Relaxed structures: Sn5GeSi4C2

Biaxial strain was applied to Sn5GeSi4C2 in the (001) plane. Positive strain is tensile. Indices refer to the conventional cell of the ordered crystal (Cm). The atoms and the rest of the lattice relaxed, so that the only stress is the imposed one.

Sn5GeSi4C2 (Cm), relaxed in HSEsol:
{"group": "Cm", "cell": {"a": 6.798, "b": 11.654, "c": 6.795, "beta": 109.73}, "sites": [["C", "2a", 0.3431, 0.5, 0.1188], ["C", "2a", 0.3826, 0, 0.6554], ["Ge", "2a", 0.2125, 0.5, 0.7901], ["Si", "4b", 0.2655, 0.3669, 0.2266], ["Si", "4b", 0.2781, 0.1363, 0.7298], ["Sn", "2a", 0.2091, 0, 0.2876], ["Sn", "4b", 0.3777, 0.1751, 0.1197], ["Sn", "4b", 0.38, 0.3364, 0.623]]}

Sn5GeSi4C2 (Cm), -2% biaxial strain in the (001) plane, relaxed in r2SCAN:
{"group": "Cm", "cell": {"a": 6.734, "b": 11.525, "c": 6.912, "beta": 109.18}, "sites": [["C", "2a", 0.1147, 0.5, 0.3415], ["C", "2a", 0.1561, 0, 0.8808], ["Ge", "2a", 0.285, 0, 0.2071], ["Si", "4b", 0.2221, 0.3632, 0.2688], ["Si", "4b", 0.2346, 0.1333, 0.7722], ["Sn", "2a", 0.2887, 0.5, 0.7092], ["Sn", "4b", 0.1218, 0.1633, 0.3805], ["Sn", "4b", 0.1243, 0.3251, 0.8843]]}

Sn5GeSi4C2 (Cm), -2% biaxial strain in the (001) plane, relaxed in PBEsol:
{"group": "Cm", "cell": {"a": 6.702, "b": 11.489, "c": 6.884, "beta": 109.17}, "sites": [["C", "2a", 0.3426, 0.5, 0.1157], ["C", "2a", 0.3894, 0, 0.6583], ["Ge", "2a", 0.216, 0.5, 0.7946], ["Si", "4b", 0.2641, 0.3674, 0.227], ["Si", "4b", 0.281, 0.1367, 0.7306], ["Sn", "2a", 0.2078, 0, 0.2944], ["Sn", "4b", 0.3725, 0.1745, 0.1161], ["Sn", "4b", 0.3795, 0.3374, 0.6198]]}

Sn5GeSi4C2 (Cm), -2% biaxial strain in the (001) plane, relaxed in HSE06:
{"group": "Cm", "cell": {"a": 6.716, "b": 11.495, "c": 6.895, "beta": 109.2}, "sites": [["C", "2a", 0.1154, 0.5, 0.3434], ["C", "2a", 0.1559, 0, 0.882], ["Ge", "2a", 0.2859, 0, 0.2069], ["Si", "4b", 0.2214, 0.3633, 0.2687], ["Si", "4b", 0.2339, 0.1331, 0.7723], ["Sn", "2a", 0.2901, 0.5, 0.7079], ["Sn", "4b", 0.1215, 0.1631, 0.3802], ["Sn", "4b", 0.1245, 0.3255, 0.8837]]}

Sn5GeSi4C2 (Cm), -2% biaxial strain in the (001) plane, relaxed in HSEsol:
{"group": "Cm", "cell": {"a": 6.662, "b": 11.42, "c": 6.842, "beta": 109.23}, "sites": [["C", "2a", 0.1145, 0.5, 0.3442], ["C", "2a", 0.1556, 0, 0.8829], ["Ge", "2a", 0.2852, 0, 0.2068], ["Si", "4b", 0.221, 0.3631, 0.2688], ["Si", "4b", 0.2343, 0.1332, 0.7722], ["Sn", "2a", 0.2901, 0.5, 0.7076], ["Sn", "4b", 0.1216, 0.1628, 0.3799], ["Sn", "4b", 0.1254, 0.3257, 0.8834]]}

Sn5GeSi4C2 (Cm), -1% biaxial strain in the (001) plane, relaxed in r2SCAN:
{"group": "Cm", "cell": {"a": 6.802, "b": 11.643, "c": 6.891, "beta": 109.4}, "sites": [["C", "2a", 0.3427, 0.5, 0.1195], ["C", "2a", 0.3837, 0, 0.6581], ["Ge", "2a", 0.2138, 0.5, 0.7914], ["Si", "4b", 0.2654, 0.3668, 0.2274], ["Si", "4b", 0.2776, 0.1365, 0.7307], ["Sn", "2a", 0.2108, 0, 0.2885], ["Sn", "4b", 0.3773, 0.1753, 0.1173], ["Sn", "4b", 0.3792, 0.3364, 0.621]]}

Sn5GeSi4C2 (Cm), -1% biaxial strain in the (001) plane, relaxed in PBEsol:
{"group": "Cm", "cell": {"a": 6.771, "b": 11.607, "c": 6.859, "beta": 109.45}, "sites": [["C", "2a", 0.1126, 0.5, 0.3423], ["C", "2a", 0.1582, 0, 0.8836], ["Ge", "2a", 0.2859, 0, 0.2072], ["Si", "4b", 0.2195, 0.3637, 0.2701], ["Si", "4b", 0.2355, 0.1326, 0.7736], ["Sn", "2a", 0.2929, 0.5, 0.7082], ["Sn", "4b", 0.1198, 0.163, 0.3785], ["Sn", "4b", 0.1255, 0.3252, 0.8821]]}

Sn5GeSi4C2 (Cm), -1% biaxial strain in the (001) plane, relaxed in HSE06:
{"group": "Cm", "cell": {"a": 6.785, "b": 11.612, "c": 6.872, "beta": 109.46}, "sites": [["C", "2a", 0.3437, 0.5, 0.1192], ["C", "2a", 0.3831, 0, 0.6563], ["Ge", "2a", 0.2131, 0.5, 0.7917], ["Si", "4b", 0.2659, 0.3669, 0.2271], ["Si", "4b", 0.2781, 0.1364, 0.7304], ["Sn", "2a", 0.2095, 0, 0.2897], ["Sn", "4b", 0.3771, 0.1749, 0.1178], ["Sn", "4b", 0.3792, 0.3365, 0.6212]]}

Sn5GeSi4C2 (Cm), -1% biaxial strain in the (001) plane, relaxed in HSEsol:
{"group": "Cm", "cell": {"a": 6.73, "b": 11.537, "c": 6.818, "beta": 109.5}, "sites": [["C", "2a", 0.116, 0.5, 0.3444], ["C", "2a", 0.1559, 0, 0.8817], ["Ge", "2a", 0.2864, 0, 0.2083], ["Si", "4b", 0.2216, 0.3634, 0.2697], ["Si", "4b", 0.2344, 0.1332, 0.7727], ["Sn", "2a", 0.2905, 0.5, 0.7103], ["Sn", "4b", 0.1209, 0.1632, 0.3783], ["Sn", "4b", 0.1237, 0.3252, 0.8819]]}

Sn5GeSi4C2 (Cm), +1% biaxial strain in the (001) plane, relaxed in r2SCAN:
{"group": "Cm", "cell": {"a": 6.94, "b": 11.878, "c": 6.851, "beta": 109.82}, "sites": [["C", "2a", 0.1202, 0.5, 0.3431], ["C", "2a", 0.1594, 0, 0.8796], ["Ge", "2a", 0.2881, 0, 0.2109], ["Si", "4b", 0.2232, 0.3641, 0.2704], ["Si", "4b", 0.2343, 0.133, 0.7737], ["Sn", "2a", 0.289, 0.5, 0.7146], ["Sn", "4b", 0.1194, 0.1642, 0.3767], ["Sn", "4b", 0.1197, 0.3241, 0.88]]}

Sn5GeSi4C2 (Cm), +1% biaxial strain in the (001) plane, relaxed in PBEsol:
{"group": "Cm", "cell": {"a": 6.907, "b": 11.841, "c": 6.814, "beta": 110.0}, "sites": [["C", "2a", 0.3391, 0.5, 0.1169], ["C", "2a", 0.385, 0, 0.6581], ["Ge", "2a", 0.2115, 0.5, 0.79], ["Si", "4b", 0.2648, 0.3674, 0.2246], ["Si", "4b", 0.2802, 0.1356, 0.7284], ["Sn", "2a", 0.206, 0, 0.2884], ["Sn", "4b", 0.3774, 0.1754, 0.1212], ["Sn", "4b", 0.3818, 0.3363, 0.6242]]}

Sn5GeSi4C2 (Cm), +1% biaxial strain in the (001) plane, relaxed in HSE06:
{"group": "Cm", "cell": {"a": 6.922, "b": 11.847, "c": 6.833, "beta": 109.91}, "sites": [["C", "2a", 0.12, 0.5, 0.3443], ["C", "2a", 0.1582, 0, 0.8796], ["Ge", "2a", 0.2886, 0, 0.2106], ["Si", "4b", 0.2224, 0.3642, 0.2708], ["Si", "4b", 0.2343, 0.133, 0.7741], ["Sn", "2a", 0.2907, 0.5, 0.7138], ["Sn", "4b", 0.1191, 0.1641, 0.3763], ["Sn", "4b", 0.1203, 0.3244, 0.8796]]}

Sn5GeSi4C2 (Cm), +1% biaxial strain in the (001) plane, relaxed in HSEsol:
{"group": "Cm", "cell": {"a": 6.866, "b": 11.77, "c": 6.776, "beta": 109.96}, "sites": [["C", "2a", 0.1188, 0.5, 0.3448], ["C", "2a", 0.1578, 0, 0.8805], ["Ge", "2a", 0.2883, 0, 0.2109], ["Si", "4b", 0.2222, 0.364, 0.271], ["Si", "4b", 0.2346, 0.133, 0.774], ["Sn", "2a", 0.291, 0.5, 0.7142], ["Sn", "4b", 0.1192, 0.1639, 0.3758], ["Sn", "4b", 0.1211, 0.3246, 0.8791]]}

Sn5GeSi4C2 (Cm), +2% biaxial strain in the (001) plane, relaxed in r2SCAN:
{"group": "Cm", "cell": {"a": 7.009, "b": 11.996, "c": 6.833, "beta": 110.0}, "sites": [["C", "2a", 0.3392, 0.5, 0.1205], ["C", "2a", 0.3779, 0, 0.6564], ["Ge", "2a", 0.2114, 0.5, 0.7884], ["Si", "4b", 0.2657, 0.3671, 0.2256], ["Si", "4b", 0.2764, 0.1355, 0.7291], ["Sn", "2a", 0.2116, 0, 0.2845], ["Sn", "4b", 0.3812, 0.3355, 0.6242], ["Sn", "4b", 0.3816, 0.1762, 0.1212]]}

Sn5GeSi4C2 (Cm), +2% biaxial strain in the (001) plane, relaxed in PBEsol:
{"group": "Cm", "cell": {"a": 6.976, "b": 11.958, "c": 6.797, "beta": 110.3}, "sites": [["C", "2a", 0.1169, 0.5, 0.3423], ["C", "2a", 0.1616, 0, 0.8821], ["Ge", "2a", 0.2895, 0, 0.211], ["Si", "4b", 0.2204, 0.3648, 0.2724], ["Si", "4b", 0.2349, 0.1325, 0.776], ["Sn", "2a", 0.2935, 0.5, 0.7132], ["Sn", "4b", 0.1178, 0.1641, 0.3746], ["Sn", "4b", 0.1211, 0.3242, 0.8777]]}

Sn5GeSi4C2 (Cm), +2% biaxial strain in the (001) plane, relaxed in HSE06:
{"group": "Cm", "cell": {"a": 6.991, "b": 11.964, "c": 6.814, "beta": 110.12}, "sites": [["C", "2a", 0.3409, 0.5, 0.1209], ["C", "2a", 0.3784, 0, 0.6556], ["Ge", "2a", 0.2108, 0.5, 0.7887], ["Si", "4b", 0.2659, 0.3671, 0.2252], ["Si", "4b", 0.2769, 0.1355, 0.7285], ["Sn", "2a", 0.2099, 0, 0.2851], ["Sn", "4b", 0.3811, 0.1759, 0.1216], ["Sn", "4b", 0.3812, 0.3355, 0.6245]]}

Sn5GeSi4C2 (Cm), +2% biaxial strain in the (001) plane, relaxed in HSEsol:
{"group": "Cm", "cell": {"a": 6.934, "b": 11.887, "c": 6.756, "beta": 110.17}, "sites": [["C", "2a", 0.3414, 0.5, 0.1201], ["C", "2a", 0.3798, 0, 0.6552], ["Ge", "2a", 0.211, 0.5, 0.7883], ["Si", "4b", 0.2655, 0.367, 0.2253], ["Si", "4b", 0.2772, 0.1357, 0.7283], ["Sn", "2a", 0.2094, 0, 0.2846], ["Sn", "4b", 0.3803, 0.1757, 0.1221], ["Sn", "4b", 0.3812, 0.3358, 0.6252]]}

Sn5GeSi4C2 (Cm), +2% biaxial strain in the (001) plane, other dimensions held, relaxed in r2SCAN:
{"group": "Cm", "cell": {"a": 7.009, "b": 11.996, "c": 6.886, "beta": 109.95}, "sites": [["C", "2a", 0.3395, 0.5, 0.1211], ["C", "2a", 0.3779, 0, 0.6572], ["Ge", "2a", 0.2115, 0.5, 0.7891], ["Si", "4b", 0.266, 0.367, 0.2258], ["Si", "4b", 0.2764, 0.1356, 0.7296], ["Sn", "2a", 0.212, 0, 0.2852], ["Sn", "4b", 0.3807, 0.3356, 0.6232], ["Sn", "4b", 0.3814, 0.176, 0.1201]]}

Sn5GeSi4C2 (Cm), +2% biaxial strain in the (001) plane, other dimensions held, relaxed in PBEsol:
{"group": "Cm", "cell": {"a": 6.976, "b": 11.958, "c": 6.854, "beta": 110.19}, "sites": [["C", "2a", 0.1169, 0.5, 0.3415], ["C", "2a", 0.1617, 0, 0.8821], ["Ge", "2a", 0.2893, 0, 0.2101], ["Si", "4b", 0.2203, 0.3647, 0.2717], ["Si", "4b", 0.2346, 0.1325, 0.7758], ["Sn", "2a", 0.2929, 0.5, 0.7122], ["Sn", "4b", 0.1183, 0.1639, 0.3758], ["Sn", "4b", 0.1214, 0.3244, 0.8788]]}

Sn5GeSi4C2 (Cm), +2% biaxial strain in the (001) plane, other dimensions held, relaxed in HSE06:
{"group": "Cm", "cell": {"a": 6.991, "b": 11.964, "c": 6.866, "beta": 110.04}, "sites": [["C", "2a", 0.341, 0.5, 0.1212], ["C", "2a", 0.3782, 0, 0.6562], ["Ge", "2a", 0.2109, 0.5, 0.7893], ["Si", "4b", 0.2662, 0.3671, 0.2254], ["Si", "4b", 0.2769, 0.1355, 0.7291], ["Sn", "2a", 0.2103, 0, 0.2859], ["Sn", "4b", 0.3808, 0.3356, 0.6236], ["Sn", "4b", 0.3809, 0.1757, 0.1207]]}

Sn5GeSi4C2 (Cm), +2% biaxial strain in the (001) plane, other dimensions held, relaxed in HSEsol:
{"group": "Cm", "cell": {"a": 6.934, "b": 11.887, "c": 6.811, "beta": 110.08}, "sites": [["C", "2a", 0.3415, 0.5, 0.1203], ["C", "2a", 0.3796, 0, 0.6558], ["Ge", "2a", 0.2111, 0.5, 0.789], ["Si", "4b", 0.266, 0.367, 0.2255], ["Si", "4b", 0.2772, 0.1357, 0.7289], ["Sn", "2a", 0.2099, 0, 0.2856], ["Sn", "4b", 0.3802, 0.1755, 0.1211], ["Sn", "4b", 0.3806, 0.3359, 0.6241]]}
